Relaxed structures: NbTe4

A uniaxial stress strained NbTe4 along [001]. Positive strain is tensile. The atoms and the rest of the lattice relaxed, so that the only stress is the imposed one.

NbTe4 (P4/mcc), relaxed in TM (VASP):
{"group": "P4/mcc", "cell": {"a": 6.5, "c": 6.777}, "sites": [["Nb", "2a", 0, 0, 0.25], ["Te", "8m", 0.1438, 0.3272, 0]]}

NbTe4 (P4/mcc), +0.75% uniaxial strain along [001], relaxed in r2SCAN (VASP):
{"group": "P4/mcc", "cell": {"a": 6.59, "c": 6.991}, "sites": [["Nb", "2a", 0, 0, 0.25], ["Te", "8m", 0.1394, 0.3231, 0]]}

NbTe4 (P4/mcc), +0.75% uniaxial strain along [001], relaxed in PBEsol (GPAW):
{"group": "P4/mcc", "cell": {"a": 6.458, "c": 6.824}, "sites": [["Nb", "2a", 0, 0, 0.25], ["Te", "8m", 0.1455, 0.3254, 0]]}

NbTe4 (P4/mcc), +0.75% uniaxial strain along [001], relaxed in TM (VASP):
{"group": "P4/mcc", "cell": {"a": 6.489, "c": 6.828}, "sites": [["Nb", "2a", 0, 0, 0.25], ["Te", "8m", 0.1439, 0.3268, 0]]}

NbTe4 (P4/mcc), +1.5% uniaxial strain along [001], relaxed in r2SCAN (VASP):
{"group": "P4/mcc", "cell": {"a": 6.581, "c": 7.043}, "sites": [["Nb", "2a", 0, 0, 0.25], ["Te", "8m", 0.1394, 0.3227, 0]]}

NbTe4 (P4/mcc), +1.5% uniaxial strain along [001], relaxed in PBEsol (GPAW):
{"group": "P4/mcc", "cell": {"a": 6.446, "c": 6.875}, "sites": [["Nb", "2a", 0, 0, 0.25], ["Te", "8m", 0.1455, 0.3251, 0]]}

NbTe4 (P4/mcc), +1.5% uniaxial strain along [001], relaxed in TM (VASP):
{"group": "P4/mcc", "cell": {"a": 6.481, "c": 6.879}, "sites": [["Nb", "2a", 0, 0, 0.25], ["Te", "8m", 0.1439, 0.3263, 0]]}

NbTe4 (P4/mcc), +2.25% uniaxial strain along [001], relaxed in r2SCAN (VASP):
{"group": "P4/mcc", "cell": {"a": 6.573, "c": 7.095}, "sites": [["Nb", "2a", 0, 0, 0.25], ["Te", "8m", 0.1394, 0.3222, 0]]}

NbTe4 (P4/mcc), +2.25% uniaxial strain along [001], relaxed in PBEsol (GPAW):
{"group": "P4/mcc", "cell": {"a": 6.438, "c": 6.926}, "sites": [["Nb", "2a", 0, 0, 0.25], ["Te", "8m", 0.1455, 0.3246, 0]]}

NbTe4 (P4/mcc), +2.25% uniaxial strain along [001], relaxed in TM (VASP):
{"group": "P4/mcc", "cell": {"a": 6.476, "c": 6.929}, "sites": [["Nb", "2a", 0, 0, 0.25], ["Te", "8m", 0.1438, 0.3257, 0]]}

NbTe4 (P4/mcc), +2.25% uniaxial strain along [001], other dimensions held, relaxed in r2SCAN (VASP):
{"group": "P4/mcc", "cell": {"a": 6.599, "c": 7.095}, "sites": [["Nb", "2a", 0, 0, 0.25], ["Te", "8m", 0.1384, 0.3215, 0]]}

NbTe4 (P4/mcc), +2.25% uniaxial strain along [001], other dimensions held, relaxed in PBEsol (GPAW):
{"group": "P4/mcc", "cell": {"a": 6.466, "c": 6.926}, "sites": [["Nb", "2a", 0, 0, 0.25], ["Te", "8m", 0.1442, 0.3239, 0]]}

NbTe4 (P4/mcc), +2.25% uniaxial strain along [001], other dimensions held, relaxed in TM (VASP):
{"group": "P4/mcc", "cell": {"a": 6.5, "c": 6.929}, "sites": [["Nb", "2a", 0, 0, 0.25], ["Te", "8m", 0.1428, 0.3252, 0]]}
